Crystal record: CaCuBi (P63mc)

This crystal was built from CaCuBi (P63/mmc) by relaxing it anew from a structure of space group P63mc.

The geometry is from PBEsol (our DFT code, 420 eV cutoff) under symmetry constraints. Values from the machine-learned potential PET-OMat-S and r2SCAN (VASP) follow a separate relaxation.

Computing times, on virtual CPUs of a shared AMD EPYC server
Method | k-points | One run
PBEsol (our DFT code) | 10×10×5 | 41 s on 1 CPU
r2SCAN (VASP) | 10×10×5 | not given
HSE06 (VASP) | 10×10×6 | not given
PET-OMat-S | n/a | under 1 s on 1 CPU
One run is the wall time to compute the 6-atom cell from scratch, at fixed geometry with those k-points, plus any analysis of its bands, orbitals and charges, which differs between methods. HSE06 (VASP) takes its exact exchange from every second k-point along each axis.

The density of states is a broadened average over interpolated bands, and can be 20% or more from the value at the Fermi level itself. A review of the runs doubts the density of states, formation energy and volume per atom from r2SCAN (VASP), as this method may have relaxed the cell to another structure than the given one.

The crystal is hexagonal (P63mc). Its primitive cell in POSCAR format:
CaCuBi
1.0
4.5915 0 0
-2.2958 3.9764 0
0 0 7.5393
Ca Cu Bi
2 2 2
Direct
0 0 0.0009
0 0 0.5009
0.3333 0.6667 0.1818
0.6667 0.3333 0.6818
0.3333 0.6667 0.7734
0.6667 0.3333 0.2734

Property | PBEsol | PET-OMat-S | r2SCAN
Formation energy (eV/atom) | −0.501 | −0.461 | −0.579
Volume per atom (Å³) | 22.94 | 24.36 | 24.89
Bulk modulus (GPa) | 54 | 47 | n/a
Density of states at E_F (states/eV per atom) | 0.07 | n/a | 0.07
Shear modulus (GPa) | 35 | 29 | n/a
Debye temperature from elasticity (K) | 249 | 229 | n/a
Highest phonon at Γ (cm⁻¹) | 224 | 207 | n/a

It has no band gap in PBEsol.

A sample of this composition has been made, with a cell that fits P63/mmc (Eisenmann et al., 1974).

At 0 K, PBEsol finds no imaginary vibration at the zone centre.